Relaxed structures: Sc2InN3

A uniaxial stress strained Sc2InN3 along [001]. Positive strain is tensile. Indices refer to the conventional cell of the ordered crystal (C2/m). On the cubic axes of the simpler crystal in which Sc and In aren't told apart, [001] is of the type <211>. The atoms and the rest of the lattice relaxed, so that the only stress is the imposed one.

Sc2InN3 (C2/m), -1.5% uniaxial strain along [001], relaxed in PBEsol (VASP):
{"group": "C2/m", "cell": {"a": 16.637, "b": 3.224, "c": 5.477, "beta": 108.93}, "sites": [["In", "4i", 0.0859, 0, 0.419], ["N", "2a", 0, 0, 0], ["N", "2d", 0, 0.5, 0.5], ["N", "4i", 0.1675, 0, 0.8462], ["N", "4i", 0.1719, 0.5, 0.3293], ["Sc", "4i", 0.0831, 0.5, 0.9162], ["Sc", "4i", 0.2494, 0, 0.2481]]}

Sc2InN3 (C2/m), -0.75% uniaxial strain along [001], relaxed in PBEsol (VASP):
{"group": "C2/m", "cell": {"a": 16.621, "b": 3.218, "c": 5.518, "beta": 109.05}, "sites": [["In", "4i", 0.086, 0, 0.4189], ["N", "2a", 0, 0, 0], ["N", "2d", 0, 0.5, 0.5], ["N", "4i", 0.1675, 0, 0.8464], ["N", "4i", 0.1718, 0.5, 0.3294], ["Sc", "4i", 0.0831, 0.5, 0.916], ["Sc", "4i", 0.2495, 0, 0.248]]}

Sc2InN3 (C2/m), +0.75% uniaxial strain along [001], relaxed in PBEsol (VASP):
{"group": "C2/m", "cell": {"a": 16.586, "b": 3.206, "c": 5.602, "beta": 109.22}, "sites": [["In", "4i", 0.086, 0, 0.4185], ["N", "2a", 0, 0, 0], ["N", "2d", 0, 0.5, 0.5], ["N", "4i", 0.1677, 0, 0.8468], ["N", "4i", 0.1717, 0.5, 0.3295], ["Sc", "4i", 0.0829, 0.5, 0.9155], ["Sc", "4i", 0.2496, 0, 0.2478]]}

Sc2InN3 (C2/m), +1.5% uniaxial strain along [001], relaxed in PBEsol (VASP):
{"group": "C2/m", "cell": {"a": 16.566, "b": 3.201, "c": 5.643, "beta": 109.27}, "sites": [["In", "4i", 0.0861, 0, 0.4183], ["N", "2a", 0, 0, 0], ["N", "2d", 0, 0.5, 0.5], ["N", "4i", 0.1677, 0, 0.847], ["N", "4i", 0.1716, 0.5, 0.3296], ["Sc", "4i", 0.0828, 0.5, 0.9152], ["Sc", "4i", 0.2496, 0, 0.2476]]}

Sc2InN3 (C2/m), +1.5% uniaxial strain along [001], other dimensions held, relaxed in PBEsol (VASP):
{"group": "C2/m", "cell": {"a": 16.631, "b": 3.212, "c": 5.643, "beta": 109.41}, "sites": [["In", "4i", 0.0861, 0, 0.4184], ["N", "2a", 0, 0, 0], ["N", "2d", 0, 0.5, 0.5], ["N", "4i", 0.1677, 0, 0.8468], ["N", "4i", 0.1717, 0.5, 0.3294], ["Sc", "4i", 0.0828, 0.5, 0.9152], ["Sc", "4i", 0.2495, 0, 0.2476]]}
